Tetragonal LiNbSe3 from first principles

This crystal was derived from KNbO3 (P4mm) by replacing K by Li, then replacing O by Se.

We optimised the atoms and lattice with plane-wave PBEsol in Quantum ESPRESSO, keeping the symmetry. For comparison we relaxed it with the machine-learned potential MACE-MPA-0, r2SCAN+rVV10 (VASP) and PBE (GPAW).

Computing times, on virtual CPUs of a shared server
Method | k-points | One run
PBEsol (Quantum ESPRESSO) | 7×7×7 | 1.7 min on 2 CPUs
PBE (GPAW) | 7×7×7 | not given
r2SCAN+rVV10 (VASP) | 7×7×7 | not given
MACE-MPA-0 | n/a | under 1 s on 1 CPU
One run is the wall time to compute the 5-atom cell from scratch, at fixed geometry with those k-points, plus any analysis of its bands, orbitals and charges, which differs between methods.

An atom moved by 1.7 Å as the cell relaxed, so its bonds may not be those that it was built with. A machine-learned potential finds that this structure, once disturbed, distorts and gains at least 36 meV per atom. The density of states is a broadened average over interpolated bands, and can be 20% or more from the value at the Fermi level itself. The orbitals' densities at the program's own Fermi level add up to more than the PBEsol density of states. Two such values in three are over 10% too low, and some by half. PBEsol: This metal's phonons change too much with the k-mesh or smearing to give.

Property | PBEsol | MACE-MPA-0 | r2SCAN+rVV10 | PBE
Formation energy (eV/atom) | −0.606 | −0.677 | −0.729 | −0.673
Volume per atom (Å³) | 27.61 | 30.32 | 29.04 | 32.61
Bulk modulus (GPa) | n/a | 15 | n/a | n/a
Density of states at E_F (states/eV per atom) | 0.13 | n/a | 0.12 | 0.13

It has no band gap in PBEsol, and the states at the Fermi level are mainly Se p and Nb d.

At 0 K, PBEsol finds it unstable, with imaginary vibration at the zone centre (down to 41i cm⁻¹).

The crystal is tetragonal (P4mm). Its primitive cell in JSON:
{"lattice_angstrom": [[4.877, 0.0, 0.0], [0.0, 4.877, 0.0], [0.0, 0.0, 5.8049]], "species": ["Se", "Se", "Se", "Li", "Nb"], "fractional": [[0.5, 0.0, 0.8185], [0.0, 0.5, 0.8185], [0.0, 0.0, 0.3422], [0.5, 0.5, 0.0056], [0.0, 0.0, 0.95]]}